MgZn5SSe5 (Pm)

The starting structure is that of ZnSe (F-43m), with 1/6 of the Se replaced by S and 1/6 of the Zn replaced by Mg in one ordered arrangement.

Structure relaxed by HSE06 in the program VASP. Relaxed separately: r2SCAN (VASP) and the machine-learned potential SevenNet-l3i5+D3(BJ).

Computing times, on virtual CPUs of a shared Intel Xeon server
Method | k-points | One run
HSE06 (VASP) | 3×4×2 | not given
r2SCAN (VASP) | 4×6×3 | not given
GLLB-SC (GPAW) | 4×6×3 | 3.1 min on 2 CPUs
TASK (GPAW) | 4×6×3 | 5 min on 6 CPUs
B1WC (VASP) | 2×3×2 | not given
SevenNet-l3i5+D3(BJ) | n/a | under 1 s on 1 CPU
One run is the wall time to compute the 12-atom cell from scratch, at fixed geometry with those k-points, plus any analysis of its bands, orbitals and charges, which differs between methods. Semilocal runs correct the energies, forces and stresses of HSE06 (VASP) for a coarse k-mesh, and a single run's time leaves them out.

The formation energy's elemental references include the S8 molecule. The HSE06 k-mesh is coarse, which can put its gap about 0.05 eV off.

Band gap (eV): HSE06 gives 2.57, r2SCAN gives 2.09
Formation energy (eV/atom): HSE06 gives −0.966, r2SCAN gives −0.965, SevenNet-l3i5+D3(BJ) gives −0.791
Volume per atom (Å³): HSE06 gives 23.04, r2SCAN gives 22.71, SevenNet-l3i5+D3(BJ) gives 22.66
Bulk modulus (GPa): SevenNet-l3i5+D3(BJ) gives 65
Harmonic-mean electron mass (m_e): r2SCAN gives 0.147
Harmonic-mean hole mass (m_e): r2SCAN gives 0.34

In HSE06 the gap is direct; the valence edge is mainly Se p; the conduction edge is mainly Zn s and Se s. WC in the program GPAW disagrees on the band gap, giving 1.30 eV. Local-orbital LDA in the program SIESTA disagrees on the band gap, giving 1.42 eV.

At 0 K, SevenNet-l3i5+D3(BJ) finds no imaginary vibration in a supercell of 48 atoms.

The crystal is monoclinic (Pm). Its primitive cell in POSCAR format:
MgZn5SSe5
1.0
6.9781 0 -0.0027
0 4.0194 0
-0.0038 0 9.8585
Mg S Zn Se
1 1 5 5
Direct
0.8444 0.5 0.6641
0.1757 0.5 0.5822
0.0021 0 0.0073
0.4963 0.5 0.9968
0.326 0 0.6598
0.1694 0.5 0.3427
0.6642 0 0.3292
0.8346 0.5 0.924
0.3296 0 0.9116
0.0027 0 0.2572
0.6588 0 0.5781
0.4963 0.5 0.247